Relaxed structures: NaLiNi4O6

In NaLiNi4O6, every Ni atom was replaced by Ge or Sn. Each began in the structure of NaLiNi4O6, and the atoms and the lattice relaxed within its symmetry.

NaLiSn4O6 (P-3m1), held on the lattice of NaLiNi4O6, relaxed in PBE (VASP):
{"group": "P-3m1", "cell": {"a": 2.95, "c": 14.864}, "sites": [["Li", "1a", 0, 0, 0], ["Na", "1b", 0, 0, 0.5], ["O", "2c", 0, 0, 0.2709], ["O", "2d", "1/3", "2/3", 0.0556], ["O", "2d", "1/3", "2/3", 0.5741], ["Sn", "2d", "1/3", "2/3", 0.3428], ["Sn", "2d", "1/3", "2/3", 0.8576]]}
